Relaxed structures: BaPd2Al9

In BaPd2Al9, one Pd atom in 4 was replaced by Ni or Pt. All runs used one cell of 24 atoms, in which the atoms and the lattice relaxed.

BaPd2Al9 (P6/mmm), relaxed in r2SCAN:
{"group": "P6/mmm", "cell": {"a": 8.136, "c": 4.074}, "sites": [["Al", "3f", 0, 0.5, 0], ["Al", "6m", 0.2101, 0.4201, 0.5], ["Ba", "1a", 0, 0, 0], ["Pd", "2c", "1/3", "2/3", 0]]}

BaPd2Al9 (P6/mmm), relaxed in PBEsol:
{"group": "P6/mmm", "cell": {"a": 8.135, "c": 4.019}, "sites": [["Al", "3f", 0, 0.5, 0], ["Al", "6m", 0.2082, 0.4164, 0.5], ["Ba", "1a", 0, 0, 0], ["Pd", "2c", "1/3", "2/3", 0]]}

Ni substituting for Pd in BaPd2Al9 (P6/mmm), 1 in 4, relaxed in r2SCAN:
{"group": "P-6m2", "cell": {"a": 8.078, "c": 8.095}, "sites": [["Al", "3j", 0.504, 0.0081, 0], ["Al", "3k", 0.5002, 0.0005, 0.5], ["Al", "6n", 0.2094, 0.4188, 0.2477], ["Al", "6n", 0.4266, 0.2133, 0.2421], ["Ba", "1a", 0, 0, 0], ["Ba", "1b", 0, 0, 0.5], ["Ni", "1e", "2/3", "1/3", 0], ["Pd", "1c", "1/3", "2/3", 0], ["Pd", "1d", "1/3", "2/3", 0.5], ["Pd", "1f", "2/3", "1/3", 0.5]]}

Ni substituting for Pd in BaPd2Al9 (P6/mmm), 1 in 4, relaxed in PBEsol:
{"group": "P-6m2", "cell": {"a": 8.071, "c": 8.01}, "sites": [["Al", "3j", 0.504, 0.008, 0], ["Al", "3k", 0.5002, 0.0004, 0.5], ["Al", "6n", 0.2077, 0.4155, 0.2478], ["Al", "6n", 0.4235, 0.2118, 0.2423], ["Ba", "1a", 0, 0, 0], ["Ba", "1b", 0, 0, 0.5], ["Ni", "1e", "2/3", "1/3", 0], ["Pd", "1c", "1/3", "2/3", 0], ["Pd", "1d", "1/3", "2/3", 0.5], ["Pd", "1f", "2/3", "1/3", 0.5]]}

Pt substituting for Pd in BaPd2Al9 (P6/mmm), 1 in 4, relaxed in r2SCAN:
{"group": "P-6m2", "cell": {"a": 8.144, "c": 8.145}, "sites": [["Al", "3j", 0.0019, 0.501, 0], ["Al", "3k", 0.0001, 0.5, 0.5], ["Al", "6n", 0.2103, 0.4205, 0.2502], ["Al", "6n", 0.4197, 0.2098, 0.2503], ["Ba", "1a", 0, 0, 0], ["Ba", "1b", 0, 0, 0.5], ["Pd", "1c", "1/3", "2/3", 0], ["Pd", "1d", "1/3", "2/3", 0.5], ["Pd", "1f", "2/3", "1/3", 0.5], ["Pt", "1e", "2/3", "1/3", 0]]}

Pt substituting for Pd in BaPd2Al9 (P6/mmm), 1 in 4, relaxed in PBEsol:
{"group": "P-6m2", "cell": {"a": 8.141, "c": 8.044}, "sites": [["Al", "3j", 0.002, 0.501, 0], ["Al", "3k", 0.0001, 0.5, 0.5], ["Al", "6n", 0.2084, 0.4169, 0.2503], ["Al", "6n", 0.4162, 0.2081, 0.2504], ["Ba", "1a", 0, 0, 0], ["Ba", "1b", 0, 0, 0.5], ["Pd", "1c", "1/3", "2/3", 0], ["Pd", "1d", "1/3", "2/3", 0.5], ["Pd", "1f", "2/3", "1/3", 0.5], ["Pt", "1e", "2/3", "1/3", 0]]}
